Relaxed structures: GaSnBi2

In GaSnBi2, every Sn atom was replaced by Ge, Cd or Pb. Each began in the structure of GaSnBi2, and the atoms and the lattice relaxed within its symmetry.

GaSnBi2 (Fm-3m), unstable to distortion according to a learned potential, relaxed in PBEsol (our DFT code):
{"group": "Fm-3m", "cell": {"a": 7.505}, "sites": [["Bi", "8c", 0.25, 0.25, 0.25], ["Ga", "4a", 0, 0, 0], ["Sn", "4b", 0, 0, 0.5]]}

GaSnBi2 (Fm-3m), unstable to distortion according to a learned potential, relaxed in AM05 (VASP):
{"group": "Fm-3m", "cell": {"a": 7.5}, "sites": [["Bi", "8c", 0.25, 0.25, 0.25], ["Ga", "4a", 0, 0, 0], ["Sn", "4b", 0, 0, 0.5]]}

GaSnBi2 (Fm-3m), unstable to distortion according to a learned potential, relaxed in rMS-RPBEl (VASP):
{"group": "Fm-3m", "cell": {"a": 7.538}, "sites": [["Bi", "8c", 0.25, 0.25, 0.25], ["Ga", "4a", 0, 0, 0], ["Sn", "4b", 0, 0, 0.5]]}

GaSnBi2 (Fm-3m), unstable to distortion according to a learned potential, relaxed in LAK (VASP):
{"group": "Fm-3m", "cell": {"a": 7.894}, "sites": [["Bi", "8c", 0.25, 0.25, 0.25], ["Ga", "4a", 0, 0, 0], ["Sn", "4b", 0, 0, 0.5]]}

GaSnBi2 (Fm-3m), unstable to distortion according to a learned potential, relaxed in HSE06 (our DFT code):
{"group": "Fm-3m", "cell": {"a": 7.604}, "sites": [["Bi", "8c", 0.25, 0.25, 0.25], ["Ga", "4a", 0, 0, 0], ["Sn", "4b", 0, 0, 0.5]]}

GaSnBi2 (Fm-3m), unstable to distortion according to a learned potential, relaxed in HSE12s+SOC (our DFT code):
{"group": "Fm-3m", "cell": {"a": 7.66}, "sites": [["Bi", "8c", 0.25, 0.25, 0.25], ["Ga", "4a", 0, 0, 0], ["Sn", "4b", 0, 0, 0.5]]}

GaSnBi2 (Fm-3m), unstable to distortion according to a learned potential, relaxed in LDA (CP2K):
{"group": "Fm-3m", "cell": {"a": 7.48}, "sites": [["Bi", "8c", 0.25, 0.25, 0.25], ["Ga", "4a", 0, 0, 0], ["Sn", "4b", 0, 0, 0.5]]}

GaGeBi2 (Fm-3m), unstable to distortion according to a learned potential, relaxed in PBEsol (our DFT code):
{"group": "Fm-3m", "cell": {"a": 7.293}, "sites": [["Bi", "8c", 0.25, 0.25, 0.25], ["Ga", "4a", 0, 0, 0], ["Ge", "4b", 0, 0, 0.5]]}

GaGeBi2 (Fm-3m), unstable to distortion according to a learned potential, relaxed in AM05 (VASP):
{"group": "Fm-3m", "cell": {"a": 7.289}, "sites": [["Bi", "8c", 0.25, 0.25, 0.25], ["Ga", "4a", 0, 0, 0], ["Ge", "4b", 0, 0, 0.5]]}

GaGeBi2 (Fm-3m), unstable to distortion according to a learned potential, relaxed in rMS-RPBEl (VASP):
{"group": "Fm-3m", "cell": {"a": 7.335}, "sites": [["Bi", "8c", 0.25, 0.25, 0.25], ["Ga", "4a", 0, 0, 0], ["Ge", "4b", 0, 0, 0.5]]}

GaGeBi2 (Fm-3m), unstable to distortion according to a learned potential, relaxed in LAK (VASP):
{"group": "Fm-3m", "cell": {"a": 7.638}, "sites": [["Bi", "8c", 0.25, 0.25, 0.25], ["Ga", "4a", 0, 0, 0], ["Ge", "4b", 0, 0, 0.5]]}

GaGeBi2 (Fm-3m), unstable to distortion according to a learned potential, relaxed in HSE06 (our DFT code):
{"group": "Fm-3m", "cell": {"a": 7.405}, "sites": [["Bi", "8c", 0.25, 0.25, 0.25], ["Ga", "4a", 0, 0, 0], ["Ge", "4b", 0, 0, 0.5]]}

GaGeBi2 (Fm-3m), unstable to distortion according to a learned potential, relaxed in HSE12s+SOC (our DFT code):
{"group": "Fm-3m", "cell": {"a": 7.455}, "sites": [["Bi", "8c", 0.25, 0.25, 0.25], ["Ga", "4a", 0, 0, 0], ["Ge", "4b", 0, 0, 0.5]]}

GaGeBi2 (Fm-3m), unstable to distortion according to a learned potential, relaxed in LDA (CP2K):
{"group": "Fm-3m", "cell": {"a": 7.28}, "sites": [["Bi", "8c", 0.25, 0.25, 0.25], ["Ga", "4a", 0, 0, 0], ["Ge", "4b", 0, 0, 0.5]]}

GaCdBi2 (Fm-3m), unstable to distortion according to a learned potential, relaxed in PBEsol (our DFT code):
{"group": "Fm-3m", "cell": {"a": 7.424}, "sites": [["Bi", "8c", 0.25, 0.25, 0.25], ["Cd", "4b", 0, 0, 0.5], ["Ga", "4a", 0, 0, 0]]}

GaCdBi2 (Fm-3m), unstable to distortion according to a learned potential, relaxed in AM05 (VASP):
{"group": "Fm-3m", "cell": {"a": 7.432}, "sites": [["Bi", "8c", 0.25, 0.25, 0.25], ["Cd", "4b", 0, 0, 0.5], ["Ga", "4a", 0, 0, 0]]}

GaCdBi2 (Fm-3m), unstable to distortion according to a learned potential, relaxed in rMS-RPBEl (VASP):
{"group": "Fm-3m", "cell": {"a": 7.485}, "sites": [["Bi", "8c", 0.25, 0.25, 0.25], ["Cd", "4b", 0, 0, 0.5], ["Ga", "4a", 0, 0, 0]]}

GaCdBi2 (Fm-3m), unstable to distortion according to a learned potential, relaxed in LAK (VASP):
{"group": "Fm-3m", "cell": {"a": 7.817}, "sites": [["Bi", "8c", 0.25, 0.25, 0.25], ["Cd", "4b", 0, 0, 0.5], ["Ga", "4a", 0, 0, 0]]}

GaCdBi2 (Fm-3m), unstable to distortion according to a learned potential, relaxed in HSE06 (our DFT code):
{"group": "Fm-3m", "cell": {"a": 7.517}, "sites": [["Bi", "8c", 0.25, 0.25, 0.25], ["Cd", "4b", 0, 0, 0.5], ["Ga", "4a", 0, 0, 0]]}

GaCdBi2 (Fm-3m), unstable to distortion according to a learned potential, relaxed in HSE12s+SOC (our DFT code):
{"group": "Fm-3m", "cell": {"a": 7.582}, "sites": [["Bi", "8c", 0.25, 0.25, 0.25], ["Cd", "4b", 0, 0, 0.5], ["Ga", "4a", 0, 0, 0]]}

GaCdBi2 (Fm-3m), unstable to distortion according to a learned potential, relaxed in LDA (CP2K):
{"group": "Fm-3m", "cell": {"a": 7.387}, "sites": [["Bi", "8c", 0.25, 0.25, 0.25], ["Cd", "4b", 0, 0, 0.5], ["Ga", "4a", 0, 0, 0]]}

GaPbBi2 (Fm-3m), unstable to distortion according to a learned potential, relaxed in PBEsol (our DFT code):
{"group": "Fm-3m", "cell": {"a": 7.617}, "sites": [["Bi", "8c", 0.25, 0.25, 0.25], ["Ga", "4a", 0, 0, 0], ["Pb", "4b", 0, 0, 0.5]]}

GaPbBi2 (Fm-3m), unstable to distortion according to a learned potential, relaxed in AM05 (VASP):
{"group": "Fm-3m", "cell": {"a": 7.616}, "sites": [["Bi", "8c", 0.25, 0.25, 0.25], ["Ga", "4a", 0, 0, 0], ["Pb", "4b", 0, 0, 0.5]]}

GaPbBi2 (Fm-3m), unstable to distortion according to a learned potential, relaxed in rMS-RPBEl (VASP):
{"group": "Fm-3m", "cell": {"a": 7.686}, "sites": [["Bi", "8c", 0.25, 0.25, 0.25], ["Ga", "4a", 0, 0, 0], ["Pb", "4b", 0, 0, 0.5]]}

GaPbBi2 (Fm-3m), unstable to distortion according to a learned potential, relaxed in LAK (VASP):
{"group": "Fm-3m", "cell": {"a": 8.036}, "sites": [["Bi", "8c", 0.25, 0.25, 0.25], ["Ga", "4a", 0, 0, 0], ["Pb", "4b", 0, 0, 0.5]]}

GaPbBi2 (Fm-3m), unstable to distortion according to a learned potential, relaxed in HSE06 (our DFT code):
{"group": "Fm-3m", "cell": {"a": 7.715}, "sites": [["Bi", "8c", 0.25, 0.25, 0.25], ["Ga", "4a", 0, 0, 0], ["Pb", "4b", 0, 0, 0.5]]}

GaPbBi2 (Fm-3m), unstable to distortion according to a learned potential, relaxed in HSE12s+SOC (our DFT code):
{"group": "Fm-3m", "cell": {"a": 7.782}, "sites": [["Bi", "8c", 0.25, 0.25, 0.25], ["Ga", "4a", 0, 0, 0], ["Pb", "4b", 0, 0, 0.5]]}

GaPbBi2 (Fm-3m), unstable to distortion according to a learned potential, relaxed in LDA (CP2K):
{"group": "Fm-3m", "cell": {"a": 7.563}, "sites": [["Bi", "8c", 0.25, 0.25, 0.25], ["Ga", "4a", 0, 0, 0], ["Pb", "4b", 0, 0, 0.5]]}

GaPbBi2 (Fm-3m), held on the lattice of GaSnBi2, relaxed in r2SCAN (our DFT code):
{"group": "Fm-3m", "cell": {"a": 7.6}, "sites": [["Bi", "8c", 0.25, 0.25, 0.25], ["Ga", "4a", 0, 0, 0], ["Pb", "4b", 0, 0, 0.5]]}

GaPbBi2 (Fm-3m), held on the lattice of GaSnBi2, relaxed in PBEsol (our DFT code):
{"group": "Fm-3m", "cell": {"a": 7.505}, "sites": [["Bi", "8c", 0.25, 0.25, 0.25], ["Ga", "4a", 0, 0, 0], ["Pb", "4b", 0, 0, 0.5]]}

GaPbBi2 (Fm-3m), held on the lattice of GaSnBi2, relaxed in AM05 (VASP):
{"group": "Fm-3m", "cell": {"a": 7.501}, "sites": [["Bi", "8c", 0.25, 0.25, 0.25], ["Ga", "4a", 0, 0, 0], ["Pb", "4b", 0, 0, 0.5]]}

GaPbBi2 (Fm-3m), held on the lattice of GaSnBi2, relaxed in rMS-RPBEl (VASP):
{"group": "Fm-3m", "cell": {"a": 7.538}, "sites": [["Bi", "8c", 0.25, 0.25, 0.25], ["Ga", "4a", 0, 0, 0], ["Pb", "4b", 0, 0, 0.5]]}

GaPbBi2 (Fm-3m), held on the lattice of GaSnBi2, relaxed in LAK (VASP):
{"group": "Fm-3m", "cell": {"a": 7.894}, "sites": [["Bi", "8c", 0.25, 0.25, 0.25], ["Ga", "4a", 0, 0, 0], ["Pb", "4b", 0, 0, 0.5]]}

GaPbBi2 (Fm-3m), held on the lattice of GaSnBi2, relaxed in HSE06 (our DFT code):
{"group": "Fm-3m", "cell": {"a": 7.604}, "sites": [["Bi", "8c", 0.25, 0.25, 0.25], ["Ga", "4a", 0, 0, 0], ["Pb", "4b", 0, 0, 0.5]]}

GaPbBi2 (Fm-3m), held on the lattice of GaSnBi2, relaxed in HSE12s+SOC (our DFT code):
{"group": "Fm-3m", "cell": {"a": 7.66}, "sites": [["Bi", "8c", 0.25, 0.25, 0.25], ["Ga", "4a", 0, 0, 0], ["Pb", "4b", 0, 0, 0.5]]}

GaPbBi2 (Fm-3m), held on the lattice of GaSnBi2, relaxed in LDA (CP2K):
{"group": "Fm-3m", "cell": {"a": 7.48}, "sites": [["Bi", "8c", 0.25, 0.25, 0.25], ["Ga", "4a", 0, 0, 0], ["Pb", "4b", 0, 0, 0.5]]}
